Relaxed structures: Rb2CdZn2S4

One point defect at a time was put into Rb2CdZn2S4: Zn vacancy; Cd-on-Zn antisite; Cd vacancy. The perfect cell has 36 atoms. Its lattice was held, and the atoms relaxed.

Rb2CdZn2S4 (C2/m), relaxed in r2SCAN:
{"group": "C2/m", "cell": {"a": 15.706, "b": 3.893, "c": 7.589, "beta": 108.53}, "sites": [["Cd", "2a", 0, 0, 0], ["Rb", "4i", 0.1247, 0, 0.5323], ["S", "4i", 0.0279, 0.5, 0.7858], ["S", "4i", 0.2127, 0, 0.1729], ["Zn", "4i", 0.1728, 0.5, 0.9852]]}

Rb2CdZn2S4 (C2/m), relaxed in PBEsol:
{"group": "C2/m", "cell": {"a": 15.526, "b": 3.861, "c": 7.489, "beta": 108.51}, "sites": [["Cd", "2a", 0, 0, 0], ["Rb", "4i", 0.125, 0, 0.5339], ["S", "4i", 0.0267, 0.5, 0.7834], ["S", "4i", 0.2126, 0, 0.1752], ["Zn", "4i", 0.1727, 0.5, 0.9849]]}

A neutral Zn vacancy in Rb2CdZn2S4 (C2/m), 36-atom cell, spin-polarized, relaxed in r2SCAN:
35
Lattice="5.455 1.9467 7.1853 -7.8531 5.8401 0.0149 -2.3981 -7.7868 7.2002" pbc="T T T"
S -1.046 1.875 1.511
Rb -3.17 0.02 3.349
Rb -3.122 3.957 3.274
Rb 0.609 -0.018 3.861
Rb -7.139 1.97 3.885
S -1.537 1.875 5.702
S -1.552 -1.944 5.767
S -9.273 0.077 5.774
S -5.265 0.145 5.938
S 2.458 1.85 5.888
S -5.407 3.959 5.924
Cd -2.763 -3.858 7.149
Zn -7.248 -3.77 7.078
Cd -2.834 -0.063 7.136
Zn -7.32 -0.027 7.136
Zn 0.319 1.859 7.081
Zn 0.277 -1.946 7.186
Zn 2.66 3.77 7.173
Cd -2.183 3.919 7.246
Zn 2.717 -0.016 7.277
Zn -5.16 2.068 7.265
Cd -9.991 -1.932 7.351
S 0.467 3.878 8.374
S 0.604 -3.882 8.463
S -7.549 -1.936 8.482
S 0.595 -0.006 8.472
S 4.545 -0.012 8.674
S -3.33 2.034 8.718
S -3.14 -1.95 8.862
Rb -5.454 -0.041 10.509
Rb 2.358 -1.967 10.559
Rb -1.636 -3.96 10.991
Rb -1.559 0.032 11.077
S -3.74 -1.932 12.865
S 0.226 -2.082 13.098

A neutral Zn vacancy in Rb2CdZn2S4 (C2/m), 36-atom cell, spin-polarized, relaxed in PBEsol:
35
Lattice="5.3953 1.9305 7.0937 -7.7628 5.7916 0.0114 -2.3676 -7.7222 7.1052" pbc="T T T"
S -1.023 1.862 1.504
Rb -3.081 3.926 3.219
Rb -3.135 0.019 3.294
Rb 0.606 -0.02 3.82
Rb -7.051 1.952 3.845
S -1.538 1.848 5.619
S -1.538 -1.929 5.66
S -9.183 0.087 5.694
S -5.196 0.137 5.845
S 2.437 1.831 5.792
S -5.331 3.924 5.828
Zn -7.164 -3.743 6.984
Cd -2.802 -0.078 7.047
Zn -7.237 -0.02 7.039
Zn 0.317 1.841 6.983
Cd -2.739 -3.807 7.06
Zn 0.276 -1.931 7.077
Zn 2.632 3.738 7.079
Zn 2.691 -0.015 7.187
Zn -5.09 2.049 7.173
Cd -2.154 3.879 7.152
Cd -9.87 -1.911 7.256
S 0.461 3.848 8.277
S 0.597 -3.848 8.367
S -7.457 -1.917 8.381
S 0.588 -0.009 8.374
S 4.516 -0.012 8.571
S -3.269 2.015 8.619
S -3.103 -1.931 8.768
Rb 2.338 -1.951 10.412
Rb -5.386 -0.039 10.358
Rb -1.613 -3.919 10.853
Rb -1.541 0.026 10.935
S -3.709 -1.914 12.693
S 0.237 -2.057 12.911

A neutral Cd-on-Zn antisite in Rb2CdZn2S4 (C2/m), 36-atom cell, relaxed in r2SCAN:
36
Lattice="5.455 1.9467 7.1853 -7.8531 5.8401 0.0149 -2.3981 -7.7868 7.2002" pbc="T T T"
Cd -7.81 5.836 0.053
S -0.968 1.952 1.536
Rb -3.091 0.01 3.383
Rb -3.098 3.897 3.372
Rb 0.652 -0.002 3.841
Rb -7.215 1.984 3.812
S -1.469 -1.943 5.678
S -9.326 0 5.665
S -1.453 1.951 5.672
S -1.493 5.83 5.663
S -5.386 0.129 5.849
S 2.516 1.921 5.938
S -5.34 3.923 5.953
Zn 0.361 -1.943 7.083
Zn -7.498 0.003 7.062
Zn 0.364 1.966 7.082
Cd -5.021 -1.948 7.244
Cd -2.411 3.898 7.209
Cd -2.259 -3.915 7.285
Cd -2.248 0.021 7.301
Zn 2.703 0.009 7.293
Zn -5.143 1.973 7.28
Zn 2.713 3.864 7.275
S 0.513 -3.899 8.431
S -7.428 -1.949 8.437
S 0.5 0.007 8.446
S 0.523 3.895 8.443
S 4.476 0.002 8.741
S -3.375 1.942 8.736
S -3.166 -1.948 8.86
Rb 2.348 -1.952 10.568
Rb -5.494 -0.008 10.581
Rb -1.73 -3.96 11.043
Rb -1.719 0.019 11.073
S 0.057 -2.075 13.043
Zn -2.065 -1.973 14.263

A neutral Cd-on-Zn antisite in Rb2CdZn2S4 (C2/m), 36-atom cell, relaxed in PBEsol:
36
Lattice="5.3953 1.9305 7.0937 -7.7628 5.7916 0.0114 -2.3676 -7.7222 7.1052" pbc="T T T"
Cd -7.72 5.788 0.049
S -0.944 1.935 1.536
Rb -3.055 0.01 3.332
Rb -3.064 3.866 3.32
Rb 0.648 -0.002 3.797
Rb -7.129 1.968 3.765
S -1.461 -1.927 5.584
S -9.229 0.001 5.568
S -1.447 1.934 5.577
S -5.317 0.13 5.754
S 2.495 1.906 5.845
S -5.271 3.889 5.856
Zn 0.359 -1.927 6.989
Zn -7.41 0.002 6.966
Zn 0.361 1.949 6.988
Cd -4.958 -1.931 7.146
Cd -2.38 3.866 7.114
Cd -2.23 -3.881 7.189
Cd -2.219 0.019 7.205
Zn 2.675 0.008 7.2
Zn -5.079 1.957 7.187
Zn 2.685 3.831 7.185
S 0.509 -3.867 8.338
S -7.343 -1.932 8.34
S 0.516 3.863 8.349
S 0.495 0.007 8.352
S 4.438 0.002 8.649
S -3.32 1.926 8.642
S -3.118 -1.932 8.76
Rb 2.324 -1.935 10.426
Rb -5.429 -0.009 10.434
Rb -1.704 -3.927 10.903
Rb -1.691 0.019 10.935
S -3.853 -1.939 12.673
S 0.066 -2.059 12.857
Zn -2.037 -1.954 14.073

A neutral Cd vacancy in Rb2CdZn2S4 (C2/m), 36-atom cell, relaxed in r2SCAN:
{"group": "P-1", "cell": {"a": 9.229, "b": 9.787, "c": 10.873, "alpha": 75.56, "beta": 76.46, "gamma": 69.68}, "sites": [["Cd", "1h", 0.5, 0.5, 0.5], ["Cd", "2i", 0.2464, 0.7487, 0.7503], ["Rb", "2i", 0.1133, 0.1441, 0.4184], ["Rb", "2i", 0.1336, 0.6134, 0.3242], ["Rb", "2i", 0.3394, 0.9002, 0.1594], ["Rb", "2i", 0.389, 0.3543, 0.0794], ["S", "2i", 0.0063, 0.571, 0.8223], ["S", "2i", 0.0489, 0.0111, 0.7299], ["S", "2i", 0.2239, 0.716, 0.9958], ["S", "2i", 0.2498, 0.1867, 0.9209], ["S", "2i", 0.2548, 0.3244, 0.5709], ["S", "2i", 0.293, 0.7627, 0.4974], ["S", "2i", 0.4642, 0.4865, 0.7471], ["S", "2i", 0.4973, 0.932, 0.6762], ["Zn", "2i", 0.0018, 0.6583, 0.0099], ["Zn", "2i", 0.2443, 0.0927, 0.745], ["Zn", "2i", 0.2541, 0.4012, 0.761], ["Zn", "2i", 0.4983, 0.1515, 0.513]]}

A neutral Cd vacancy in Rb2CdZn2S4 (C2/m), 36-atom cell, relaxed in PBEsol:
{"group": "P-1", "cell": {"a": 9.119, "b": 9.685, "c": 10.757, "alpha": 75.4, "beta": 76.61, "gamma": 69.71}, "sites": [["Cd", "1h", 0.5, 0.5, 0.5], ["Cd", "2i", 0.2463, 0.7492, 0.7505], ["Rb", "2i", 0.1142, 0.1436, 0.4191], ["Rb", "2i", 0.1326, 0.6133, 0.3239], ["Rb", "2i", 0.3413, 0.8999, 0.1601], ["Rb", "2i", 0.3878, 0.3552, 0.0786], ["S", "2i", 0.0056, 0.5718, 0.8215], ["S", "2i", 0.046, 0.0112, 0.7304], ["S", "2i", 0.2255, 0.7176, 0.9963], ["S", "2i", 0.2508, 0.1854, 0.922], ["S", "2i", 0.2541, 0.3252, 0.5703], ["S", "2i", 0.2903, 0.7623, 0.4981], ["S", "2i", 0.4663, 0.4882, 0.7473], ["S", "2i", 0.4981, 0.9308, 0.6774], ["Zn", "2i", 0.0021, 0.658, 0.0105], ["Zn", "2i", 0.2438, 0.0939, 0.7438], ["Zn", "2i", 0.2553, 0.4017, 0.7613], ["Zn", "2i", 0.4994, 0.1514, 0.5127]]}
